Relaxed structures: Rb3KAg2Sb2

In Rb3KAg2Sb2, one K atom in 4 was replaced by Na, Sr or Ba. All runs used one cell of 32 atoms, in which the atoms and the lattice relaxed.

Rb3KAg2Sb2 (Pm), relaxed in PBEsol:
{"group": "Pm", "cell": {"a": 6.686, "b": 6.364, "c": 6.939, "beta": 104.52}, "sites": [["Ag", "2c", 0.5196, 0.249, 0.1798], ["K", "1b", 0.7038, 0.5, 0.6861], ["Rb", "1a", 0.3378, 0, 0.6638], ["Rb", "1a", 0.989, 0, 0.9991], ["Rb", "1b", 0.0506, 0.5, 0.3528], ["Sb", "1a", 0.7747, 0, 0.4408], ["Sb", "1b", 0.2727, 0.5, 0.9141]]}

Rb3KAg2Sb2 (Pm), relaxed in HSE06:
{"group": "Pm", "cell": {"a": 6.811, "b": 6.518, "c": 7.04, "beta": 104.48}, "sites": [["Ag", "2c", 0.52, 0.2495, 0.1795], ["K", "1b", 0.7055, 0.5, 0.6891], ["Rb", "1a", 0.3366, 0, 0.6619], ["Rb", "1a", 0.989, 0, 0.9965], ["Rb", "1b", 0.0503, 0.5, 0.3554], ["Sb", "1a", 0.7724, 0, 0.4375], ["Sb", "1b", 0.2741, 0.5, 0.917]]}

Na substituting for K in Rb3KAg2Sb2 (Pm), 1 in 4, relaxed in r2SCAN:
32
Lattice="-5.0157 6.3956 -6.8707 5.0157 6.3956 6.8707 8.4388 0 -6.7893" pbc="T T T"
Sb 3.966 6.564 -9.856
Ag 5.24 4.948 -8.099
Ag 5.273 8.064 -8.03
Rb 1.757 6.437 -6.825
Rb -4.826 6.51 -6.817
Sb 6.325 3.198 -6.364
Sb 6.525 9.593 -6.183
K 3.096 3.198 -4.722
K 3.171 9.593 -4.695
Rb 5.626 6.388 -4.583
K 9.873 9.593 -4.614
Rb -1.123 6.388 -4.492
Na 10.06 3.198 -4.274
Sb 8.981 6.227 -2.985
Sb 2.319 6.407 -3.037
Rb 6.809 3.198 -2.462
Rb 0.294 3.198 -2.407
Rb 0.282 9.593 -2.388
Rb 7.026 9.593 -2.358
Ag 3.51 1.574 -1.207
Ag 10.289 4.727 -1.159
Ag 3.51 4.822 -1.207
Ag 10.256 7.843 -1.228
Ag 3.556 7.984 -1.225
Ag 3.556 11.202 -1.225
Rb 6.772 6.355 0.046
Rb 0.189 6.281 0.054
Sb 4.72 9.593 0.604
Sb 4.518 3.198 0.695
Rb 10.641 6.403 2.288
Rb 3.892 6.403 2.378
Sb 7.335 6.384 3.833

Na substituting for K in Rb3KAg2Sb2 (Pm), 1 in 4, relaxed in PBEsol:
32
Lattice="-4.9681 6.3137 -6.7405 4.9681 6.3137 6.7405 8.3886 0 -6.6825" pbc="T T T"
Sb 3.939 6.462 -9.688
Ag 5.222 4.875 -7.951
Ag 5.251 7.952 -7.895
Rb 1.735 6.351 -6.719
Sb 6.323 3.157 -6.233
Sb 6.501 9.471 -6.077
K 3.109 3.157 -4.654
K 3.178 9.471 -4.627
K 9.832 9.471 -4.558
Rb 5.574 6.31 -4.489
Rb -1.132 6.309 -4.41
Na 10.003 3.157 -4.223
Sb 2.284 6.325 -3.001
Sb 8.908 6.165 -2.948
Rb 0.297 3.157 -2.365
Rb 6.799 3.157 -2.416
Rb 0.292 9.471 -2.342
Rb 6.988 9.471 -2.323
Ag 3.483 1.559 -1.2
Ag 10.219 4.675 -1.155
Ag 3.483 4.755 -1.2
Ag 10.19 7.752 -1.21
Ag 3.526 7.883 -1.213
Ag 3.526 11.059 -1.213
Rb 0.177 0.11 0.045
Rb 0.177 6.203 0.045
Rb 6.704 6.276 0.022
Sb 4.698 9.471 0.59
Sb 4.507 3.157 0.677
Rb 3.836 6.319 2.331
Rb 10.542 6.317 2.251
Sb 7.252 6.302 3.74

Na substituting for K in Rb3KAg2Sb2 (Pm), 1 in 4, relaxed in HSE06:
32
Lattice="-5.0792 6.4542 -6.8518 5.0792 6.4542 6.8518 8.5347 0 -6.7625" pbc="T T T"
Sb 4.018 6.592 -9.81
Ag 5.287 4.941 -8.064
Ag 5.325 8.126 -8.004
Rb 1.772 6.488 -6.789
Sb 6.429 3.227 -6.311
Sb 6.581 9.681 -6.17
K 3.156 3.227 -4.721
K 3.211 9.681 -4.682
K 10.005 9.681 -4.663
Rb -1.151 6.448 -4.477
Rb 5.666 6.452 -4.519
Na 10.22 3.227 -4.315
Sb 9.097 6.316 -2.958
Sb 2.32 6.464 -3.003
Rb 6.975 3.227 -2.459
Rb 0.289 3.227 -2.415
Rb 0.28 9.681 -2.39
Rb 7.116 9.681 -2.374
Ag 3.539 1.6 -1.199
Ag 10.405 4.782 -1.152
Ag 3.539 4.854 -1.199
Ag 10.367 7.967 -1.212
Ag 3.588 8.062 -1.217
Ag 3.588 11.301 -1.217
Rb 0.153 0.118 0.065
Rb 0.153 6.337 0.065
Rb 6.851 6.42 0.063
Sb 4.8 9.681 0.586
Sb 4.61 3.227 0.678
Rb 10.745 6.456 2.333
Rb 3.928 6.461 2.375
Sb 7.399 6.444 3.848

Sr substituting for K in Rb3KAg2Sb2 (Pm), 1 in 4, relaxed in r2SCAN:
32
Lattice="-4.8509 6.4433 -6.9143 4.8509 6.4433 6.9143 8.3594 0 -6.9884" pbc="T T T"
Sb 4.029 6.585 -10.063
Ag 5.25 8.189 -8.267
Ag 5.333 5.02 -8.247
Rb 1.865 6.463 -6.961
Sb 6.44 3.222 -6.513
Sb 6.449 9.665 -6.339
K 3.137 3.222 -4.841
Rb 5.625 6.441 -4.775
K 3.16 9.665 -4.725
K 9.748 9.665 -4.744
Sr 9.524 3.222 -4.602
Rb -1.005 6.371 -4.569
Sb 8.88 6.301 -3.148
Sb 2.381 6.451 -3.137
Rb 0.35 3.222 -2.453
Rb 6.879 9.665 -2.48
Rb 0.273 9.665 -2.422
Rb 6.46 3.222 -2.339
Ag 10.101 4.698 -1.353
Ag 10.184 7.867 -1.333
Ag 3.549 8.034 -1.283
Ag 3.549 11.296 -1.283
Ag 3.392 1.531 -1.172
Ag 3.392 4.912 -1.172
Rb 0.197 6.508 -0.057
Rb 0.197 12.822 -0.057
Rb 6.716 6.424 -0.047
Sb 4.649 9.665 0.564
Sb 4.235 3.222 0.761
Rb 10.476 6.446 2.139
Rb 3.846 6.516 2.345
Sb 7.232 6.436 3.777

Sr substituting for K in Rb3KAg2Sb2 (Pm), 1 in 4, relaxed in PBEsol:
32
Lattice="-4.8047 6.3508 -6.7883 4.8047 6.3508 6.7883 8.3039 0 -6.8781" pbc="T T T"
Sb 3.992 6.478 -9.897
Ag 5.293 4.921 -8.116
Ag 5.224 8.058 -8.13
Rb -4.608 6.299 -6.849
Rb 1.847 6.362 -6.845
Sb 6.422 3.175 -6.391
Sb 6.427 9.526 -6.237
K 3.141 3.175 -4.763
Rb 5.572 6.35 -4.694
K 3.159 9.526 -4.666
K 9.696 9.526 -4.681
Sr 9.474 3.175 -4.524
Rb -1.011 6.283 -4.479
Sb 8.797 6.224 -3.109
Sb 2.352 6.361 -3.1
Rb 0.352 3.175 -2.409
Rb 0.285 9.526 -2.379
Rb 6.82 9.526 -2.445
Rb 6.433 3.175 -2.301
Ag 10.029 4.644 -1.341
Ag 10.098 7.78 -1.328
Ag 3.52 7.924 -1.266
Ag 3.52 11.128 -1.266
Ag 3.371 1.515 -1.163
Ag 3.371 4.835 -1.163
Rb 6.652 6.339 -0.056
Rb 0.196 6.402 -0.061
Sb 4.625 9.526 0.565
Sb 4.222 3.175 0.755
Rb 10.377 6.352 2.095
Rb 3.794 6.419 2.309
Sb 7.157 6.341 3.689

Sr substituting for K in Rb3KAg2Sb2 (Pm), 1 in 4, relaxed in HSE06:
32
Lattice="-4.919 6.5038 -6.8784 4.919 6.5038 6.8784 8.4519 0 -6.9348" pbc="T T T"
Sb 4.09 6.615 -9.965
Ag 5.371 4.909 -8.234
Ag 5.289 8.256 -8.188
Rb 1.868 6.505 -6.898
Sb 6.569 3.252 -6.389
Sb 6.524 9.756 -6.294
K 3.193 3.252 -4.823
K 9.883 9.756 -4.802
Rb 5.678 6.509 -4.682
K 3.208 9.756 -4.722
Sr 9.666 3.252 -4.564
Rb -1.032 6.428 -4.53
Sb 9.009 6.393 -3.086
Sb 2.379 6.51 -3.096
Rb 0.329 3.252 -2.465
Rb 6.983 9.756 -2.498
Rb 0.281 9.756 -2.424
Rb 6.573 3.252 -2.314
Ag 10.29 8.099 -1.355
Ag 10.208 4.752 -1.31
Ag 3.584 8.123 -1.284
Ag 3.584 11.388 -1.284
Ag 3.412 1.59 -1.179
Ag 3.412 4.914 -1.179
Rb 6.787 6.503 -0.02
Rb 0.153 6.555 -0.047
Rb 0.153 12.957 -0.047
Sb 4.744 9.756 0.538
Sb 4.309 3.252 0.766
Rb 10.597 6.499 2.197
Rb 3.887 6.58 2.348
Sb 7.298 6.498 3.782

Ba substituting for K in Rb3KAg2Sb2 (Pm), 1 in 4, relaxed in r2SCAN:
32
Lattice="-4.9124 6.4698 -6.8985 4.9124 6.4698 6.8985 8.4125 0 -6.932" pbc="T T T"
Sb 4.047 6.577 -10.012
Ag 5.315 5.016 -8.188
Ag 5.25 8.213 -8.218
Rb 1.881 6.493 -6.916
Sb 6.426 3.235 -6.459
Sb 6.45 9.705 -6.3
K 3.142 3.235 -4.78
Ba 9.658 3.235 -4.697
Rb 5.627 6.471 -4.686
K 3.175 9.705 -4.674
K 9.822 9.705 -4.728
Rb -1.012 6.395 -4.57
Sb 2.362 6.443 -3.057
Sb 8.96 6.363 -3.113
Rb 0.291 3.235 -2.47
Rb 0.296 9.705 -2.394
Rb 6.959 9.705 -2.442
Rb 6.624 3.235 -2.344
Ag 10.162 4.727 -1.32
Ag 10.228 7.924 -1.29
Ag 3.57 8.05 -1.251
Ag 3.57 11.36 -1.251
Ag 3.431 1.608 -1.151
Ag 3.431 4.861 -1.151
Rb 0.115 6.553 -0.061
Rb 0.115 12.856 -0.061
Rb 6.794 6.447 -0.018
Sb 4.7 9.705 0.556
Sb 4.5 3.235 0.739
Rb 10.54 6.469 2.212
Rb 3.9 6.545 2.329
Sb 7.275 6.496 3.842

Ba substituting for K in Rb3KAg2Sb2 (Pm), 1 in 4, relaxed in PBEsol:
32
Lattice="-4.865 6.3685 -6.7767 4.865 6.3685 6.7767 8.3516 0 -6.8241" pbc="T T T"
Sb 4.003 6.47 -9.853
Ag 5.275 4.923 -8.059
Ag 5.214 8.073 -8.079
Rb 1.859 6.389 -6.801
Sb 6.411 3.184 -6.347
Sb 6.427 9.553 -6.201
K 3.149 3.184 -4.713
K 9.766 9.553 -4.661
Ba 9.592 3.184 -4.617
Rb 5.573 6.37 -4.607
K 3.173 9.553 -4.62
Rb -1.021 6.297 -4.477
Sb 8.868 6.267 -3.076
Sb 2.335 6.347 -3.026
Rb 0.309 3.184 -2.423
Rb 0.308 9.553 -2.357
Rb 6.896 9.553 -2.407
Rb 6.579 3.184 -2.306
Ag 10.079 4.664 -1.303
Ag 10.14 7.814 -1.283
Ag 3.541 7.928 -1.235
Ag 3.541 11.177 -1.235
Ag 3.406 1.584 -1.141
Ag 3.406 4.785 -1.141
Rb 0.12 6.441 -0.065
Rb 0.12 12.665 -0.065
Rb 6.724 6.349 -0.025
Sb 4.675 9.553 0.559
Sb 4.465 3.184 0.737
Rb 10.438 6.367 2.17
Rb 3.844 6.44 2.3
Sb 7.2 6.39 3.751

Ba substituting for K in Rb3KAg2Sb2 (Pm), 1 in 4, relaxed in HSE06:
32
Lattice="-4.9669 6.5173 -6.8787 4.9669 6.5173 6.8787 8.4867 0 -6.8985" pbc="T T T"
Sb 4.089 6.618 -9.955
Ag 5.344 4.97 -8.179
Ag 5.288 8.27 -8.168
Rb 1.887 6.53 -6.873
Sb 6.516 3.259 -6.396
Sb 6.518 9.776 -6.268
K 3.184 3.259 -4.781
K 9.929 9.776 -4.772
Ba 9.756 3.259 -4.679
K 3.213 9.776 -4.693
Rb 5.671 6.526 -4.619
Rb 5.671 13.025 -4.619
Rb -1.033 6.442 -4.534
Sb 9.056 6.416 -3.077
Sb 2.364 6.502 -3.03
Rb 0.291 3.259 -2.475
Rb 7.041 9.776 -2.455
Rb 0.292 9.776 -2.406
Rb 6.703 3.259 -2.337
Ag 10.255 4.765 -1.29
Ag 3.599 8.13 -1.251
Ag 10.311 8.064 -1.3
Ag 3.599 11.422 -1.251
Ag 3.456 1.627 -1.153
Ag 3.456 4.89 -1.153
Rb 6.854 6.504 0.006
Rb 0.087 6.593 -0.046
Rb 0.087 12.959 -0.046
Sb 4.777 9.776 0.548
Sb 4.546 3.259 0.732
Rb 3.934 6.593 2.345
Sb 7.331 6.533 3.848
